Relaxed structures: Al2NP

In Al2NP, every Al atom was replaced by B, Ga or In. Each began in the structure of Al2NP, and the atoms and the lattice relaxed within its symmetry.

Al2NP (P-3m1), unstable to distortion according to a learned potential, relaxed in r2SCAN+rVV10 (our DFT code):
{"group": "P-3m1", "cell": {"a": 2.977, "c": 6.05}, "sites": [["Al", "2d", "1/3", "2/3", 0.1979], ["N", "1a", 0, 0, 0], ["P", "1b", 0, 0, 0.5]]}

Al2NP (P-3m1), unstable to distortion according to a learned potential, relaxed in rVV10 (our DFT code):
{"group": "P-3m1", "cell": {"a": 3.023, "c": 6.143}, "sites": [["Al", "2d", "1/3", "2/3", 0.1978], ["N", "1a", 0, 0, 0], ["P", "1b", 0, 0, 0.5]]}

Al2NP (P-3m1), unstable to distortion according to a learned potential, relaxed in LDA (Quantum ESPRESSO):
{"group": "P-3m1", "cell": {"a": 2.953, "c": 6.048}, "sites": [["Al", "2d", "1/3", "2/3", 0.1968], ["N", "1a", 0, 0, 0], ["P", "1b", 0, 0, 0.5]]}

B2NP (P-3m1), unstable to distortion according to a learned potential, relaxed in r2SCAN+rVV10 (our DFT code):
{"group": "P-3m1", "cell": {"a": 2.631, "c": 5.167}, "sites": [["B", "2d", "1/3", "2/3", 0.2025], ["N", "1a", 0, 0, 0], ["P", "1b", 0, 0, 0.5]]}

B2NP (P-3m1), unstable to distortion according to a learned potential, relaxed in rVV10 (our DFT code):
{"group": "P-3m1", "cell": {"a": 2.669, "c": 5.188}, "sites": [["B", "2d", "1/3", "2/3", 0.2047], ["N", "1a", 0, 0, 0], ["P", "1b", 0, 0, 0.5]]}

B2NP (P-3m1), unstable to distortion according to a learned potential, relaxed in LDA (Quantum ESPRESSO):
{"group": "P-3m1", "cell": {"a": 2.599, "c": 5.136}, "sites": [["B", "2d", "1/3", "2/3", 0.2005], ["N", "1a", 0, 0, 0], ["P", "1b", 0, 0, 0.5]]}

Ga2NP (P-3m1), unstable to distortion according to a learned potential, relaxed in r2SCAN+rVV10 (our DFT code):
{"group": "P-3m1", "cell": {"a": 3.099, "c": 6.206}, "sites": [["Ga", "2d", "1/3", "2/3", 0.2011], ["N", "1a", 0, 0, 0], ["P", "1b", 0, 0, 0.5]]}

Ga2NP (P-3m1), unstable to distortion according to a learned potential, relaxed in rVV10 (our DFT code):
{"group": "P-3m1", "cell": {"a": 3.181, "c": 6.427}, "sites": [["Ga", "2d", "1/3", "2/3", 0.1975], ["N", "1a", 0, 0, 0], ["P", "1b", 0, 0, 0.5]]}

Ga2NP (P-3m1), unstable to distortion according to a learned potential, relaxed in LDA (CP2K):
{"group": "P-3m1", "cell": {"a": 3.076, "c": 6.218}, "sites": [["Ga", "2d", "1/3", "2/3", 0.1998], ["N", "1a", 0, 0, 0], ["P", "1b", 0, 0, 0.5]]}

In2NP (P-3m1), unstable to distortion according to a learned potential, relaxed in r2SCAN+rVV10 (our DFT code):
{"group": "P-3m1", "cell": {"a": 3.416, "c": 6.559}, "sites": [["In", "2d", "1/3", "2/3", 0.2086], ["N", "1a", 0, 0, 0], ["P", "1b", 0, 0, 0.5]]}

In2NP (P-3m1), unstable to distortion according to a learned potential, relaxed in rVV10 (our DFT code):
{"group": "P-3m1", "cell": {"a": 3.493, "c": 6.739}, "sites": [["In", "2d", "1/3", "2/3", 0.207], ["N", "1a", 0, 0, 0], ["P", "1b", 0, 0, 0.5]]}

In2NP (P-3m1), unstable to distortion according to a learned potential, relaxed in LDA (CP2K):
{"group": "P-3m1", "cell": {"a": 3.38, "c": 6.565}, "sites": [["In", "2d", "1/3", "2/3", 0.2077], ["N", "1a", 0, 0, 0], ["P", "1b", 0, 0, 0.5]]}

Ga2NP (P-3m1), held on the lattice of Al2NP, relaxed in r2SCAN+rVV10 (our DFT code):
{"group": "P-3m1", "cell": {"a": 2.977, "c": 6.05}, "sites": [["Ga", "2d", "1/3", "2/3", 0.2032], ["N", "1a", 0, 0, 0], ["P", "1b", 0, 0, 0.5]]}

Ga2NP (P-3m1), held on the lattice of Al2NP, relaxed in rVV10 (our DFT code):
{"group": "P-3m1", "cell": {"a": 3.023, "c": 6.143}, "sites": [["Ga", "2d", "1/3", "2/3", 0.2028], ["N", "1a", 0, 0, 0], ["P", "1b", 0, 0, 0.5]]}

Ga2NP (P-3m1), held on the lattice of Al2NP, relaxed in LDA (CP2K):
{"group": "P-3m1", "cell": {"a": 2.948, "c": 6.036}, "sites": [["Ga", "2d", "1/3", "2/3", 0.2028], ["N", "1a", 0, 0, 0], ["P", "1b", 0, 0, 0.5]]}
